Trigonal Ba3PbNb2O9 from first principles

Ba3PbNb2O9 was modelled from Ba3SrNb2O9 (P-3m1) by replacing Sr by Pb.

Method
The geometry is from PBE (VASP, 520 eV cutoff) under symmetry constraints. Values from the machine-learned potential SevenNet-l3i5 follow a separate relaxation.

Computing times, on virtual CPUs of a shared server
Method | k-points | One run
PBE (VASP) | 5×5×3 | 4.5 min on 2 CPUs
SevenNet-l3i5 | n/a | under 1 s on 1 CPU
One run is the wall time to compute the 15-atom cell from scratch, at fixed geometry with those k-points, plus any analysis of its bands, orbitals and charges, which differs between methods.

A machine-learned potential finds that this structure, once disturbed, distorts and gains at least 7 meV per atom. Spin-orbit coupling is left out of the properties listed below, though the crystal holds Pb.

Structure
The crystal is trigonal (P-3m1). Its primitive cell in POSCAR format:
Ba3PbNb2O9
1.0
5.9899 0 0
-2.995 5.1874 0
0 0 7.9228
O Pb Nb Ba
9 1 2 3
Direct
0.3521 0.176 0.7113
0.824 0.6479 0.7113
0.824 0.176 0.7113
0.6479 0.824 0.2887
0.176 0.3521 0.2887
0.176 0.824 0.2887
0.5 0 0
0.5 0.5 0
0 0.5 0
0 0 0.5
0.6667 0.3333 0.8348
0.3333 0.6667 0.1652
0 0 0
0.6667 0.3333 0.284
0.3333 0.6667 0.716

Stability
At 0 K, SevenNet-l3i5 finds it unstable, with imaginary vibration at the zone centre (down to 96i cm⁻¹).

Properties
Band gap (eV): PBE gives 2.36
Formation energy (eV/atom): PBE gives −2.639, SevenNet-l3i5 gives −2.559
Volume per atom (Å³): PBE gives 16.41, SevenNet-l3i5 gives 16.70
Bulk modulus (GPa): SevenNet-l3i5 gives 97
Harmonic-mean electron mass (m_e): PBE gives 1.450
Harmonic-mean hole mass (m_e): PBE gives 0.61

In PBE the gap is direct; the valence edge is mainly O p and Pb s; the conduction edge is mainly Nb d.